Relaxed structures: Sn3Ge4Te7

Biaxial strain was applied to Sn3Ge4Te7 in the (010) plane. Positive strain is tensile. Indices refer to the conventional cell of the ordered crystal (C2/m). On the cubic axes of the simpler crystal in which Ge and Sn aren't told apart, (010) is of the type {110}. The atoms and the rest of the lattice relaxed, so that the only stress is the imposed one.

Sn3Ge4Te7 (C2/m), -3% biaxial strain in the (010) plane, relaxed in r2SCAN (VASP):
{"group": "C2/m", "cell": {"a": 18.361, "b": 4.405, "c": 10.353, "beta": 112.1}, "sites": [["Ge", "4i", 0.0718, 0.5, 0.7055], ["Ge", "4i", 0.1421, 0, 0.4311], ["Sn", "2a", 0, 0, 0], ["Sn", "4i", 0.2114, 0.5, 0.1445], ["Te", "2c", 0, 0, 0.5], ["Te", "4i", 0.0686, 0.5, 0.2286], ["Te", "4i", 0.1398, 0, 0.9131], ["Te", "4i", 0.2136, 0.5, 0.6331]]}

Sn3Ge4Te7 (C2/m), -3% biaxial strain in the (010) plane, relaxed in PBE (VASP):
{"group": "C2/m", "cell": {"a": 18.48, "b": 4.437, "c": 10.42, "beta": 112.11}, "sites": [["Ge", "4i", 0.0722, 0.5, 0.7052], ["Ge", "4i", 0.1421, 0, 0.4313], ["Sn", "2a", 0, 0, 0], ["Sn", "4i", 0.2107, 0.5, 0.1437], ["Te", "2c", 0, 0, 0.5], ["Te", "4i", 0.0684, 0.5, 0.2295], ["Te", "4i", 0.1396, 0, 0.9119], ["Te", "4i", 0.2137, 0.5, 0.6329]]}

Sn3Ge4Te7 (C2/m), -1.5% biaxial strain in the (010) plane, relaxed in r2SCAN (VASP):
{"group": "C2/m", "cell": {"a": 18.645, "b": 4.37, "c": 10.513, "beta": 112.1}, "sites": [["Ge", "4i", 0.0711, 0.5, 0.7058], ["Ge", "4i", 0.142, 0, 0.4309], ["Sn", "2a", 0, 0, 0], ["Sn", "4i", 0.2123, 0.5, 0.1452], ["Te", "2c", 0, 0, 0.5], ["Te", "4i", 0.0689, 0.5, 0.2285], ["Te", "4i", 0.1397, 0, 0.9133], ["Te", "4i", 0.2133, 0.5, 0.6327]]}

Sn3Ge4Te7 (C2/m), -1.5% biaxial strain in the (010) plane, relaxed in PBE (VASP):
{"group": "C2/m", "cell": {"a": 18.765, "b": 4.4, "c": 10.581, "beta": 112.11}, "sites": [["Ge", "4i", 0.0714, 0.5, 0.7056], ["Ge", "4i", 0.1422, 0, 0.431], ["Sn", "2a", 0, 0, 0], ["Sn", "4i", 0.2116, 0.5, 0.1443], ["Te", "2c", 0, 0, 0.5], ["Te", "4i", 0.0688, 0.5, 0.2294], ["Te", "4i", 0.1395, 0, 0.9123], ["Te", "4i", 0.2133, 0.5, 0.6326]]}

Sn3Ge4Te7 (C2/m), +1.5% biaxial strain in the (010) plane, relaxed in r2SCAN (VASP):
{"group": "C2/m", "cell": {"a": 19.212, "b": 4.305, "c": 10.834, "beta": 112.1}, "sites": [["Ge", "4i", 0.0654, 0.5, 0.7058], ["Ge", "4i", 0.1449, 0, 0.4327], ["Sn", "2a", 0, 0, 0], ["Sn", "4i", 0.2145, 0.5, 0.1449], ["Te", "2c", 0, 0, 0.5], ["Te", "4i", 0.0696, 0.5, 0.2288], ["Te", "4i", 0.1391, 0, 0.9134], ["Te", "4i", 0.2147, 0.5, 0.6324]]}

Sn3Ge4Te7 (C2/m), +1.5% biaxial strain in the (010) plane, relaxed in PBE (VASP):
{"group": "C2/m", "cell": {"a": 19.337, "b": 4.331, "c": 10.903, "beta": 112.11}, "sites": [["Ge", "4i", 0.0689, 0.5, 0.7063], ["Ge", "4i", 0.1424, 0, 0.431], ["Sn", "2a", 0, 0, 0], ["Sn", "4i", 0.2139, 0.5, 0.1457], ["Te", "2c", 0, 0, 0.5], ["Te", "4i", 0.0693, 0.5, 0.2293], ["Te", "4i", 0.139, 0, 0.9126], ["Te", "4i", 0.2133, 0.5, 0.6321]]}

Sn3Ge4Te7 (C2/m), +3% biaxial strain in the (010) plane, relaxed in r2SCAN (VASP):
{"group": "C2/m", "cell": {"a": 19.496, "b": 4.279, "c": 10.994, "beta": 112.1}, "sites": [["Ge", "4i", 0.0576, 0.5, 0.7031], ["Ge", "4i", 0.1505, 0, 0.4353], ["Sn", "2a", 0, 0, 0], ["Sn", "4i", 0.2143, 0.5, 0.1403], ["Te", "2c", 0, 0, 0.5], ["Te", "4i", 0.0704, 0.5, 0.228], ["Te", "4i", 0.1391, 0, 0.9146], ["Te", "4i", 0.217, 0.5, 0.6313]]}

Sn3Ge4Te7 (C2/m), +3% biaxial strain in the (010) plane, relaxed in PBE (VASP):
{"group": "C2/m", "cell": {"a": 19.623, "b": 4.298, "c": 11.064, "beta": 112.11}, "sites": [["Ge", "4i", 0.0614, 0.5, 0.7048], ["Ge", "4i", 0.1476, 0, 0.433], ["Sn", "2a", 0, 0, 0], ["Sn", "4i", 0.2148, 0.5, 0.1428], ["Te", "2c", 0, 0, 0.5], ["Te", "4i", 0.0702, 0.5, 0.2291], ["Te", "4i", 0.1385, 0, 0.9127], ["Te", "4i", 0.2165, 0.5, 0.6318]]}

Sn3Ge4Te7 (C2/m), +3% biaxial strain in the (010) plane, other dimensions held, relaxed in r2SCAN (VASP):
{"group": "C2/m", "cell": {"a": 19.496, "b": 4.336, "c": 10.994, "beta": 112.1}, "sites": [["Ge", "4i", 0.0566, 0.5, 0.7021], ["Ge", "4i", 0.1516, 0, 0.4365], ["Sn", "2a", 0, 0, 0], ["Sn", "4i", 0.214, 0.5, 0.1392], ["Te", "2c", 0, 0, 0.5], ["Te", "4i", 0.0704, 0.5, 0.2277], ["Te", "4i", 0.1394, 0, 0.9154], ["Te", "4i", 0.217, 0.5, 0.631]]}

Sn3Ge4Te7 (C2/m), +3% biaxial strain in the (010) plane, other dimensions held, relaxed in PBE (VASP):
{"group": "C2/m", "cell": {"a": 19.623, "b": 4.365, "c": 11.064, "beta": 112.11}, "sites": [["Ge", "4i", 0.0612, 0.5, 0.7044], ["Ge", "4i", 0.1479, 0, 0.4338], ["Sn", "2a", 0, 0, 0], ["Sn", "4i", 0.2147, 0.5, 0.1426], ["Te", "2c", 0, 0, 0.5], ["Te", "4i", 0.07, 0.5, 0.229], ["Te", "4i", 0.1387, 0, 0.9131], ["Te", "4i", 0.2166, 0.5, 0.6318]]}
